Relaxed structures: Ru2GeSi

One point defect at a time was put into Ru2GeSi: Si vacancy; Ge-on-Ru antisite. The perfect cell has 32 atoms. Its lattice was held, and the atoms relaxed.

A neutral Si vacancy in Ru2GeSi (Fm-3m), 32-atom cell, relaxed in r2SCAN:
{"group": "Fm-3m", "cell": {"a": 11.851}, "sites": [["Ge", "8c", 0.25, 0.25, 0.25], ["Ge", "24e", 0, 0, 0.2584], ["Ru", "32f", 0.1235, 0.1235, 0.1235], ["Ru", "32f", 0.1286, 0.1286, 0.3714], ["Si", "4a", 0, 0, 0], ["Si", "24d", 0, 0.25, 0.25]]}

A neutral Si vacancy in Ru2GeSi (Fm-3m), 32-atom cell, relaxed in PBEsol:
{"group": "Fm-3m", "cell": {"a": 11.827}, "sites": [["Ge", "8c", 0.25, 0.25, 0.25], ["Ge", "24e", 0, 0, 0.2582], ["Ru", "32f", 0.1236, 0.1236, 0.1236], ["Ru", "32f", 0.1282, 0.1282, 0.3718], ["Si", "4a", 0, 0, 0], ["Si", "24d", 0, 0.25, 0.25]]}

A neutral Ge-on-Ru antisite in Ru2GeSi (Fm-3m), 32-atom cell, relaxed in r2SCAN:
{"group": "F-43m", "cell": {"a": 11.851}, "sites": [["Ge", "4a", 0, 0, 0], ["Ge", "16e", 0.1238, 0.1238, 0.6238], ["Ge", "16e", 0.1277, 0.1277, 0.1277], ["Ru", "4b", 0, 0, 0.5], ["Ru", "4c", 0.25, 0.25, 0.25], ["Ru", "4d", 0.25, 0.25, 0.75], ["Ru", "24f", 0, 0, 0.2506], ["Ru", "24g", 0.0006, 0.25, 0.75], ["Si", "16e", 0.1242, 0.1242, 0.3758], ["Si", "16e", 0.1289, 0.1289, 0.8711]]}

A neutral Ge-on-Ru antisite in Ru2GeSi (Fm-3m), 32-atom cell, relaxed in PBEsol:
{"group": "F-43m", "cell": {"a": 11.827}, "sites": [["Ge", "4a", 0, 0, 0], ["Ge", "16e", 0.1239, 0.1239, 0.6239], ["Ge", "16e", 0.1276, 0.1276, 0.1276], ["Ru", "4b", 0, 0, 0.5], ["Ru", "4c", 0.25, 0.25, 0.25], ["Ru", "4d", 0.25, 0.25, 0.75], ["Ru", "24f", 0, 0, 0.2505], ["Ru", "24g", 0.0006, 0.25, 0.75], ["Si", "16e", 0.1243, 0.1243, 0.3757], ["Si", "16e", 0.1289, 0.1289, 0.8711]]}
